Relaxed structures: Cs2YScSe4

Biaxial strain was applied to Cs2YScSe4 in the (11-20) plane. Positive strain is tensile. The atoms and the rest of the lattice relaxed, so that the only stress is the imposed one.

Cs2YScSe4 (P-3m1), relaxed in BEEF-vdW (VASP):
{"group": "P-3m1", "cell": {"a": 4.195, "c": 16.759}, "sites": [["Cs", "2d", "1/3", "2/3", 0.2543], ["Sc", "1b", 0, 0, 0.5], ["Se", "2d", "1/3", "2/3", 0.5856], ["Se", "2d", "1/3", "2/3", 0.905], ["Y", "1a", 0, 0, 0]]}

Cs2YScSe4 (P-3m1), +1.2% biaxial strain in the (11-20) plane, relaxed in HSE06 (VASP):
{"group": "C2/m", "cell": {"a": 7.267, "b": 4.115, "c": 16.752, "beta": 90.0}, "sites": [["Cs", "4i", 0.1633, 0.5, 0.7456], ["Sc", "2c", 0, 0, 0.5], ["Se", "4i", 0.167, 0.5, 0.4147], ["Se", "4i", 0.168, 0.5, 0.0948], ["Y", "2a", 0, 0, 0]]}

Cs2YScSe4 (P-3m1), +1.2% biaxial strain in the (11-20) plane, relaxed in PBEsol (VASP):
{"group": "C2/m", "cell": {"a": 7.177, "b": 4.061, "c": 16.54, "beta": 90.0}, "sites": [["Cs", "4i", 0.1628, 0.5, 0.7454], ["Sc", "2c", 0, 0, 0.5], ["Se", "4i", 0.1673, 0.5, 0.4137], ["Se", "4i", 0.1683, 0.5, 0.0963], ["Y", "2a", 0, 0, 0]]}

Cs2YScSe4 (P-3m1), +1.2% biaxial strain in the (11-20) plane, relaxed in r2SCAN (VASP):
{"group": "C2/m", "cell": {"a": 7.271, "b": 4.117, "c": 16.816, "beta": 90.0}, "sites": [["Cs", "4i", 0.1632, 0.5, 0.7456], ["Sc", "2c", 0, 0, 0.5], ["Se", "4i", 0.167, 0.5, 0.4146], ["Se", "4i", 0.168, 0.5, 0.0949], ["Y", "2a", 0, 0, 0]]}

Cs2YScSe4 (P-3m1), +1.2% biaxial strain in the (11-20) plane, relaxed in BEEF-vdW (VASP):
{"group": "C2/m", "cell": {"a": 7.353, "b": 4.164, "c": 16.96, "beta": 90.0}, "sites": [["Cs", "4i", 0.1632, 0.5, 0.7458], ["Sc", "2c", 0, 0, 0.5], ["Se", "4i", 0.1668, 0.5, 0.4149], ["Se", "4i", 0.1679, 0.5, 0.0943], ["Y", "2a", 0, 0, 0]]}

Cs2YScSe4 (P-3m1), +2.4% biaxial strain in the (11-20) plane, relaxed in HSE06 (VASP):
{"group": "C2/m", "cell": {"a": 7.353, "b": 4.088, "c": 16.951, "beta": 90.0}, "sites": [["Cs", "4i", 0.1607, 0.5, 0.7457], ["Sc", "2c", 0, 0, 0.5], ["Se", "4i", 0.1669, 0.5, 0.4153], ["Se", "4i", 0.169, 0.5, 0.0941], ["Y", "2a", 0, 0, 0]]}

Cs2YScSe4 (P-3m1), +2.4% biaxial strain in the (11-20) plane, relaxed in PBEsol (VASP):
{"group": "C2/m", "cell": {"a": 7.262, "b": 4.032, "c": 16.736, "beta": 90.0}, "sites": [["Cs", "4i", 0.1599, 0.5, 0.7456], ["Sc", "2c", 0, 0, 0.5], ["Se", "4i", 0.1677, 0.5, 0.4142], ["Se", "4i", 0.1696, 0.5, 0.0956], ["Y", "2a", 0, 0, 0]]}

Cs2YScSe4 (P-3m1), +2.4% biaxial strain in the (11-20) plane, relaxed in r2SCAN (VASP):
{"group": "C2/m", "cell": {"a": 7.357, "b": 4.089, "c": 17.015, "beta": 90.0}, "sites": [["Cs", "4i", 0.1604, 0.5, 0.7457], ["Sc", "2c", 0, 0, 0.5], ["Se", "4i", 0.167, 0.5, 0.4151], ["Se", "4i", 0.1691, 0.5, 0.0942], ["Y", "2a", 0, 0, 0]]}

Cs2YScSe4 (P-3m1), +2.4% biaxial strain in the (11-20) plane, relaxed in BEEF-vdW (VASP):
{"group": "C2/m", "cell": {"a": 7.44, "b": 4.138, "c": 17.161, "beta": 90.0}, "sites": [["Cs", "4i", 0.1605, 0.5, 0.7459], ["Sc", "2c", 0, 0, 0.5], ["Se", "4i", 0.1665, 0.5, 0.4154], ["Se", "4i", 0.1688, 0.5, 0.0936], ["Y", "2a", 0, 0, 0]]}

Cs2YScSe4 (P-3m1), +3.6% biaxial strain in the (11-20) plane, relaxed in HSE06 (VASP):
{"group": "C2/m", "cell": {"a": 7.44, "b": 4.065, "c": 17.149, "beta": 90.0}, "sites": [["Cs", "4i", 0.1591, 0.5, 0.7458], ["Sc", "2c", 0, 0, 0.5], ["Se", "4i", 0.1666, 0.5, 0.4159], ["Se", "4i", 0.1698, 0.5, 0.0933], ["Y", "2a", 0, 0, 0]]}

Cs2YScSe4 (P-3m1), +3.6% biaxial strain in the (11-20) plane, relaxed in PBEsol (VASP):
{"group": "C2/m", "cell": {"a": 7.347, "b": 4.008, "c": 16.932, "beta": 90.0}, "sites": [["Cs", "4i", 0.1576, 0.5, 0.7457], ["Sc", "2c", 0, 0, 0.5], ["Se", "4i", 0.1677, 0.5, 0.4148], ["Se", "4i", 0.1707, 0.5, 0.0948], ["Y", "2a", 0, 0, 0]]}

Cs2YScSe4 (P-3m1), +3.6% biaxial strain in the (11-20) plane, relaxed in r2SCAN (VASP):
{"group": "C2/m", "cell": {"a": 7.443, "b": 4.066, "c": 17.214, "beta": 90.0}, "sites": [["Cs", "4i", 0.1586, 0.5, 0.7459], ["Sc", "2c", 0, 0, 0.5], ["Se", "4i", 0.1667, 0.5, 0.4157], ["Se", "4i", 0.1699, 0.5, 0.0934], ["Y", "2a", 0, 0, 0]]}

Cs2YScSe4 (P-3m1), +3.6% biaxial strain in the (11-20) plane, relaxed in BEEF-vdW (VASP):
{"group": "C2/m", "cell": {"a": 7.527, "b": 4.115, "c": 17.362, "beta": 90.0}, "sites": [["Cs", "4i", 0.1587, 0.5, 0.746], ["Sc", "2c", 0, 0, 0.5], ["Se", "4i", 0.1659, 0.5, 0.416], ["Se", "4i", 0.1695, 0.5, 0.0928], ["Y", "2a", 0, 0, 0]]}

Cs2YScSe4 (P-3m1), +3.6% biaxial strain in the (11-20) plane, other dimensions held, relaxed in HSE06 (VASP):
{"group": "C2/m", "cell": {"a": 7.44, "b": 4.146, "c": 17.149, "beta": 90.0}, "sites": [["Cs", "4i", 0.1621, 0.5, 0.7459], ["Sc", "2c", 0, 0, 0.5], ["Se", "4i", 0.1663, 0.5, 0.4166], ["Se", "4i", 0.1685, 0.5, 0.0926], ["Y", "2a", 0, 0, 0]]}

Cs2YScSe4 (P-3m1), +3.6% biaxial strain in the (11-20) plane, other dimensions held, relaxed in PBEsol (VASP):
{"group": "C2/m", "cell": {"a": 7.347, "b": 4.094, "c": 16.932, "beta": 90.0}, "sites": [["Cs", "4i", 0.1614, 0.5, 0.7457], ["Sc", "2c", 0, 0, 0.5], ["Se", "4i", 0.1671, 0.5, 0.4156], ["Se", "4i", 0.169, 0.5, 0.094], ["Y", "2a", 0, 0, 0]]}

Cs2YScSe4 (P-3m1), +3.6% biaxial strain in the (11-20) plane, other dimensions held, relaxed in r2SCAN (VASP):
{"group": "C2/m", "cell": {"a": 7.443, "b": 4.148, "c": 17.214, "beta": 90.0}, "sites": [["Cs", "4i", 0.1617, 0.5, 0.7459], ["Sc", "2c", 0, 0, 0.5], ["Se", "4i", 0.1664, 0.5, 0.4164], ["Se", "4i", 0.1686, 0.5, 0.0927], ["Y", "2a", 0, 0, 0]]}

Cs2YScSe4 (P-3m1), +3.6% biaxial strain in the (11-20) plane, other dimensions held, relaxed in BEEF-vdW (VASP):
{"group": "C2/m", "cell": {"a": 7.527, "b": 4.195, "c": 17.362, "beta": 90.0}, "sites": [["Cs", "4i", 0.1619, 0.5, 0.7461], ["Sc", "2c", 0, 0, 0.5], ["Se", "4i", 0.1659, 0.5, 0.4166], ["Se", "4i", 0.1684, 0.5, 0.0921], ["Y", "2a", 0, 0, 0]]}
